Monoclinic Lu4O5S from first principles

Lu4O5S was built from Al4O5S (C2; itself made from Al2O3 by substitution) by replacing Al by Lu.

We optimised the atoms and lattice with plane-wave PBEsol in VASP, keeping the symmetry. We then ran the hybrid HSE06@PBE (GPAW) on the result. For comparison we relaxed it with the machine-learned potential MACE-MPA-0+D3(BJ).

Computing times, on virtual CPUs of a shared server
Method | k-points | One run
PBEsol (VASP) | 6×6×5 | not given
MS2 (GPAW) | 6×6×5 | 38 min on 8 CPUs
HSE06@PBE (GPAW) | 3×3×3 | 8.2 min on 8 CPUs
MACE-MPA-0+D3(BJ) | n/a | under 1 s on 1 CPU
One run is the wall time to compute the 10-atom cell from scratch, at fixed geometry with those k-points, plus any analysis of its bands, orbitals and charges, which differs between methods.

The HSE06@PBE k-mesh misses a band edge, which was reached by a step of 0.15 eV along the PBEsol bands. The formation energy's elemental references include the S8 molecule. PBEsol (VASP): With the Lu_3 pseudopotential, Lu's bonds to O and F come out up to about 1% shorter than in all-electron runs with the same functional, and volumes up to 4% smaller.

Method | Band gap (eV) | Formation energy (eV/atom) | Volume per atom (Å³) | Bulk modulus (GPa)
PBEsol | 3.60 | −3.420 | 14.63 | n/a
HSE06@PBE | 5.05 | n/a | n/a | n/a
MACE-MPA-0+D3(BJ) | n/a | −3.538 | 14.74 | 124

In PBEsol the gap is indirect; the valence edge is mainly O p and S p; the conduction edge is mainly Lu s, O s and Lu d.

At 0 K, MACE-MPA-0+D3(BJ) finds no imaginary vibration in a supercell of 80 atoms.

data_Lu4O5S
_symmetry_space_group_name_H-M 'C2'
_symmetry_Int_Tables_number 5
_cell_length_a 9.882
_cell_length_b 5.81
_cell_length_c 6.436
_cell_angle_alpha 90
_cell_angle_beta 127.63
_cell_angle_gamma 90
loop_
_atom_site_label
_atom_site_fract_x
_atom_site_fract_y
_atom_site_fract_z
O1 0.1466 0.3902 0.5036
O2 0.3613 0.0944 0.0228
O3 0 0.9392 0.5
Lu1 0.1045 0.7375 0.3484
Lu2 0.1279 0.2754 0.8065
S1 0 0.0661 0